Monoclinic Mg2Cd2Se3Te from first principles

The starting structure is that of CdSe (F-43m), with 1/4 of the Se replaced by Te and 1/2 of the Cd replaced by Mg in one ordered arrangement.

How was it computed?
The geometry is from PBE (Quantum ESPRESSO, 45 Ry cutoff) under symmetry constraints. Single-point runs followed with the hybrid HSE06@PBE (GPAW). Values from the machine-learned potential PET-OMat-S follow a separate relaxation.

Computing times, on virtual CPUs of a shared server
Method | k-points | One run
PBE (Quantum ESPRESSO) | 6×6×3 | 2.1 min on 6 CPUs
LAK (VASP) | 6×6×3 | not given
HSE06@PBE (GPAW) | 3×3×2 | not given
PET-OMat-S | n/a | under 1 s on 1 CPU
One run is the wall time to compute the 8-atom cell from scratch, at fixed geometry with those k-points, plus any analysis of its bands, orbitals and charges, which differs between methods.

Spin-orbit coupling is left out of the properties listed below, though the crystal holds Te.

What does the calculation predict?
Property | Method and value
Band gap (eV) | PBE gives 1.00, HSE06@PBE gives 1.73
Formation energy (eV/atom) | PBE gives −0.853, PET-OMat-S gives −0.859
Volume per atom (Å³) | PBE gives 29.98, PET-OMat-S gives 30.00
Bulk modulus (GPa) | PET-OMat-S gives 42
Harmonic-mean electron mass (m_e) | PBE gives 0.132
Shear modulus (GPa) | PET-OMat-S gives 15

In PBE the gap is direct; the valence edge is mainly Te p. Local-orbital revPBE+D3(BJ) in the program CP2K has no result, as it failed a test of convergence.

What is known of its stability?
At 0 K, PBE finds no imaginary vibration at the zone centre.

Where are the atoms?
data_Mg2Cd2Se3Te
_symmetry_space_group_name_H-M 'Cm'
_symmetry_Int_Tables_number 8
_cell_length_a 14.59
_cell_length_b 4.408
_cell_length_c 7.583
_cell_angle_alpha 90
_cell_angle_beta 100.35
_cell_angle_gamma 90
loop_
_atom_site_label
_atom_site_fract_x
_atom_site_fract_y
_atom_site_fract_z
Mg1 0.5133 0 0.505
Mg2 0.246 0 0.7655
Se1 0.5581 0 0.186
Se2 0.0655 0 0.6852
Se3 0.8077 0 0.9267
Cd1 0.9958 0 0.9951
Cd2 0.7455 0 0.2378
Te1 0.3181 0 0.4487